Relaxed structures: Mg2SeTe

In Mg2SeTe, one Se atom in 12 (site 2 of 2) was replaced by As or Sb. All runs used one cell of 48 atoms, in which the atoms and the lattice relaxed.

Mg2SeTe (Cm), relaxed in HSE06:
{"group": "Cm", "cell": {"a": 14.535, "b": 4.391, "c": 7.602, "beta": 100.24}, "sites": [["Mg", "2a", 0.235, 0, 0.7442], ["Mg", "2a", 0.2455, 0.5, 0.2141], ["Mg", "2a", 0.4805, 0, 0.4613], ["Mg", "2a", 0.5, 0.5, 0.0006], ["Se", "2a", 0.1816, 0, 0.0501], ["Se", "2a", 0.4263, 0.5, 0.2875], ["Te", "2a", 0.1748, 0.5, 0.5327], ["Te", "2a", 0.4297, 0, 0.798]]}

Mg2SeTe (Cm), relaxed in r2SCAN:
{"group": "Cm", "cell": {"a": 14.532, "b": 4.391, "c": 7.598, "beta": 100.27}, "sites": [["Mg", "2a", 0.0002, 0, 0.0011], ["Mg", "2a", 0.235, 0, 0.7442], ["Mg", "2a", 0.2455, 0.5, 0.2138], ["Mg", "2a", 0.4803, 0, 0.4611], ["Se", "2a", 0.1817, 0, 0.0501], ["Se", "2a", 0.4262, 0.5, 0.2875], ["Te", "2a", 0.1747, 0.5, 0.5324], ["Te", "2a", 0.4298, 0, 0.7983]]}

As substituting for Se (site 2 of 2) in Mg2SeTe (Cm), 1 in 12, spin-polarized, relaxed in HSE06:
48
Lattice="5.9244 6.6282 7.3801 5.9244 -6.6282 7.3801 8.6979 -6.6282 -7.4488" pbc="T T T"
Mg 8.72 -6.628 -7.411
Mg 8.233 -4.313 -3.342
As 8.831 -6.628 -2.19
Se 8.81 -2.128 -2.116
Mg 11.411 -6.628 -1.736
Mg 11.355 -2.196 -1.63
Se 12.055 -8.84 -0.452
Se 12.055 -4.417 -0.452
Se 4.732 -2.202 -0.396
Mg 14.622 -8.872 -0.061
Mg 14.622 -4.385 -0.061
Mg 7.307 -2.186 -0.002
Te 15.336 -6.628 1.407
Te 8.043 -4.465 1.396
Te 15.368 -11.052 1.494
Te 15.368 -2.204 1.494
Te 8.113 0 1.498
Mg 10.813 -8.822 1.805
Mg 10.813 -4.434 1.805
Mg 3.517 -2.217 1.878
Mg 10.881 0 1.868
Te 11.402 -6.628 3.392
Te 11.432 -2.243 3.401
Te 4.198 0 3.38
Te 11.432 2.243 3.401
Mg 14.133 -6.628 3.915
Mg 6.847 -4.445 3.933
Mg 14.157 -2.315 4.038
Mg 6.897 0 3.992
Se 7.391 -2.247 5.239
Se 7.391 2.247 5.239
Se 7.403 -6.628 5.258
Se 14.735 -4.5 5.264
Mg 9.922 -2.246 5.748
Mg 9.922 2.246 5.748
Mg 9.941 -6.628 5.773
Mg 17.279 -4.433 5.751
Se 10.521 0 6.948
Se 18.002 -6.628 6.967
Se 10.656 -4.426 6.984
Mg 13.061 0 7.248
Mg 13.231 -4.442 7.378
Te 13.967 -2.163 8.776
Mg 9.441 -4.411 9.258
Mg 9.388 0 9.262
Te 10.037 -2.198 10.812
Te 10.037 2.198 10.812
Mg 12.772 -2.183 11.313

As substituting for Se (site 2 of 2) in Mg2SeTe (Cm), 1 in 12, spin-polarized, relaxed in PBEsol:
48
Lattice="5.8971 6.6114 7.3353 5.8971 -6.6114 7.3353 8.6767 -6.6114 -7.4187" pbc="T T T"
Mg 8.698 -6.611 -7.383
Mg 8.22 -4.319 -3.321
As 8.785 -6.611 -2.178
Se 8.782 -2.121 -2.116
Mg 11.344 -6.611 -1.736
Mg 11.314 -2.189 -1.629
Se 12.012 -8.816 -0.471
Se 12.012 -4.407 -0.471
Se 4.718 -2.195 -0.401
Mg 14.567 -8.852 -0.082
Mg 14.567 -4.371 -0.082
Mg 7.282 -2.177 -0.012
Te 15.281 -6.611 1.375
Te 8.019 -4.455 1.374
Te 15.317 -11.025 1.472
Te 15.317 -2.198 1.472
Te 8.093 0 1.487
Mg 10.78 -8.8 1.782
Mg 10.78 -4.423 1.782
Mg 10.854 0 1.85
Mg 3.507 -2.209 1.867
Te 11.358 -6.611 3.368
Te 11.397 -2.239 3.377
Te 4.183 0 3.371
Te 11.397 2.239 3.377
Mg 14.084 -6.611 3.875
Mg 6.825 -4.437 3.903
Mg 14.118 -2.292 4.015
Mg 6.877 0 3.973
Se 7.374 -6.611 5.222
Se 14.679 -4.49 5.219
Se 7.36 -2.246 5.202
Se 7.36 2.246 5.202
Mg 9.9 -6.611 5.739
Mg 17.211 -4.422 5.706
Mg 9.882 -2.242 5.71
Mg 9.882 2.242 5.71
Se 17.937 -6.611 6.907
Se 10.615 -4.416 6.934
Se 10.469 0 6.895
Mg 13.008 0 7.176
Mg 13.179 -4.435 7.323
Te 13.916 -2.156 8.709
Mg 9.404 -4.402 9.202
Mg 9.346 0 9.203
Te 9.993 -2.192 10.749
Te 9.993 2.192 10.749
Mg 12.722 -2.175 11.238

As substituting for Se (site 2 of 2) in Mg2SeTe (Cm), 1 in 12, spin-polarized, relaxed in r2SCAN:
48
Lattice="5.9199 6.6271 7.374 5.9199 -6.6271 7.374 8.6969 -6.6271 -7.4471" pbc="T T T"
Mg 8.716 -6.627 -7.414
Mg 8.237 -4.323 -3.341
As 8.822 -6.627 -2.188
Se 8.807 -2.131 -2.122
Mg 11.393 -6.627 -1.733
Mg 11.348 -2.195 -1.631
Se 12.048 -8.838 -0.456
Se 12.048 -4.416 -0.456
Se 4.729 -2.201 -0.397
Mg 14.613 -8.868 -0.071
Mg 14.613 -4.386 -0.071
Mg 7.303 -2.185 -0.011
Te 15.33 -6.627 1.399
Te 8.038 -4.461 1.392
Te 15.362 -11.05 1.484
Te 15.362 -2.204 1.484
Te 8.107 0 1.493
Mg 10.809 -8.822 1.801
Mg 10.809 -4.432 1.801
Mg 3.517 -2.215 1.876
Mg 10.875 0 1.864
Te 11.398 -6.627 3.388
Te 11.428 -2.242 3.398
Te 4.194 0 3.385
Te 11.428 2.242 3.398
Mg 14.13 -6.627 3.909
Mg 6.846 -4.444 3.932
Mg 14.156 -2.304 4.033
Mg 6.895 0 3.991
Se 7.389 -2.246 5.235
Se 7.389 2.246 5.235
Se 7.401 -6.627 5.253
Se 14.727 -4.496 5.253
Mg 17.268 -4.432 5.743
Mg 9.918 -2.243 5.746
Mg 9.918 2.243 5.746
Mg 9.936 -6.627 5.769
Se 10.519 0 6.943
Se 17.99 -6.627 6.957
Se 10.649 -4.426 6.977
Mg 13.061 0 7.231
Mg 13.223 -4.443 7.363
Te 13.958 -2.166 8.766
Mg 9.436 -4.412 9.251
Mg 9.384 0 9.252
Te 10.03 -2.198 10.805
Te 10.03 2.198 10.805
Mg 12.766 -2.183 11.306

Sb substituting for Se (site 2 of 2) in Mg2SeTe (Cm), 1 in 12, spin-polarized, relaxed in HSE06:
48
Lattice="5.9553 6.6441 7.4158 5.9553 -6.6441 7.4158 8.7146 -6.6441 -7.4621" pbc="T T T"
Mg 8.736 -6.644 -7.427
Mg 8.202 -4.206 -3.422
Sb 8.866 -6.644 -2.192
Se 8.838 -2.105 -2.101
Mg 11.594 -6.644 -1.685
Mg 11.392 -2.203 -1.62
Se 12.132 -8.884 -0.414
Se 12.132 -4.404 -0.414
Se 4.749 -2.205 -0.392
Mg 7.327 -2.191 0.011
Te 15.37 -6.644 1.446
Te 8.053 -4.461 1.439
Te 15.444 -11.079 1.5
Te 15.444 -2.21 1.5
Te 8.156 0 1.499
Mg 10.831 -8.829 1.815
Mg 10.831 -4.46 1.815
Mg 3.546 -2.222 1.896
Mg 10.924 0 1.877
Te 11.434 -6.644 3.417
Te 11.434 -2.264 3.404
Te 4.265 0 3.383
Te 11.434 2.264 3.404
Mg 14.169 -6.644 3.957
Mg 6.87 -4.448 3.979
Mg 14.158 -2.438 3.994
Mg 6.959 0 4.001
Se 7.436 -6.644 5.29
Se 14.793 -4.539 5.315
Se 7.432 -2.244 5.267
Se 7.432 2.244 5.267
Mg 9.979 -6.644 5.808
Mg 17.348 -4.441 5.796
Mg 9.965 -2.257 5.783
Mg 9.965 2.257 5.783
Se 18.079 -6.644 7.011
Se 10.704 -4.439 7.024
Se 10.513 0 7.003
Mg 13.282 -4.453 7.427
Mg 5.983 -2.252 7.424
Mg 13.025 0 7.424
Mg 5.983 2.252 7.424
Te 14.008 -2.183 8.855
Mg 9.501 -4.422 9.312
Mg 9.4 0 9.328
Te 10.086 -2.202 10.868
Te 10.086 2.202 10.868
Mg 12.825 -2.196 11.395

Sb substituting for Se (site 2 of 2) in Mg2SeTe (Cm), 1 in 12, spin-polarized, relaxed in PBEsol:
48
Lattice="5.9331 6.6285 7.3686 5.9331 -6.6285 7.3686 8.6943 -6.6285 -7.4242" pbc="T T T"
Mg 8.713 -6.629 -7.391
Mg 8.18 -4.203 -3.39
Sb 8.846 -6.629 -2.185
Se 8.814 -2.093 -2.091
Mg 11.557 -6.628 -1.672
Mg 11.356 -2.197 -1.616
Se 12.1 -8.868 -0.425
Se 12.1 -4.389 -0.425
Se 4.736 -2.197 -0.394
Mg 7.303 -2.18 0.008
Te 15.319 -6.629 1.418
Te 8.028 -4.458 1.409
Te 15.402 -11.06 1.493
Te 15.402 -2.197 1.493
Te 8.143 0 1.492
Mg 10.797 -8.805 1.791
Mg 10.797 -4.452 1.791
Mg 3.539 -2.213 1.889
Mg 10.905 0 1.862
Te 11.394 -6.629 3.393
Te 11.398 -2.264 3.378
Te 4.262 0 3.371
Te 11.398 2.264 3.378
Mg 14.122 -6.629 3.92
Mg 6.852 -4.444 3.944
Mg 14.113 -2.425 3.978
Mg 6.951 0 3.987
Se 7.406 -2.249 5.229
Se 7.406 2.249 5.229
Se 7.411 -6.629 5.253
Se 14.747 -4.535 5.277
Mg 9.928 -2.259 5.745
Mg 9.928 2.259 5.745
Mg 9.942 -6.629 5.774
Mg 17.289 -4.432 5.753
Se 10.458 0 6.94
Se 18.024 -6.629 6.952
Se 10.669 -4.432 6.975
Mg 12.971 0 7.335
Mg 13.236 -4.449 7.377
Mg 5.96 -2.257 7.377
Mg 5.96 2.257 7.377
Te 13.961 -2.17 8.778
Mg 9.472 -4.415 9.258
Mg 9.362 0 9.265
Te 10.052 -2.194 10.799
Te 10.052 2.194 10.799
Mg 12.785 -2.185 11.313

Sb substituting for Se (site 2 of 2) in Mg2SeTe (Cm), 1 in 12, spin-polarized, relaxed in r2SCAN:
48
Lattice="5.9508 6.6442 7.4099 5.9508 -6.6442 7.4099 8.7149 -6.6442 -7.4615" pbc="T T T"
Mg 8.733 -6.644 -7.432
Mg 8.207 -4.208 -3.422
Sb 8.859 -6.644 -2.191
Se 8.836 -2.104 -2.104
Mg 11.587 -6.644 -1.689
Mg 11.388 -2.203 -1.621
Se 12.126 -8.884 -0.419
Se 12.126 -4.404 -0.419
Se 4.747 -2.205 -0.394
Mg 7.323 -2.189 0.004
Te 15.364 -6.644 1.437
Te 8.048 -4.459 1.435
Te 15.439 -11.079 1.49
Te 15.439 -2.21 1.49
Te 8.152 0 1.495
Mg 10.827 -8.829 1.809
Mg 10.827 -4.459 1.809
Mg 3.545 -2.221 1.894
Mg 10.921 0 1.872
Te 11.43 -6.644 3.412
Te 11.432 -2.264 3.4
Te 4.264 0 3.383
Te 11.432 2.264 3.4
Mg 14.165 -6.644 3.95
Mg 6.868 -4.448 3.977
Mg 14.157 -2.436 3.988
Mg 6.96 0 4
Se 7.434 -6.644 5.285
Se 14.787 -4.54 5.306
Se 7.43 -2.245 5.263
Se 7.43 2.245 5.263
Mg 9.974 -6.644 5.803
Mg 17.338 -4.441 5.789
Mg 9.961 -2.256 5.78
Mg 9.961 2.256 5.78
Se 18.069 -6.644 7.001
Se 10.698 -4.439 7.016
Se 10.507 0 6.997
Mg 13.274 -4.455 7.414
Mg 5.976 -2.251 7.414
Mg 13.021 0 7.406
Mg 5.976 2.251 7.414
Te 13.999 -2.185 8.845
Mg 9.496 -4.423 9.304
Mg 9.395 0 9.32
Te 10.079 -2.202 10.861
Te 10.079 2.202 10.861
Mg 12.819 -2.196 11.387
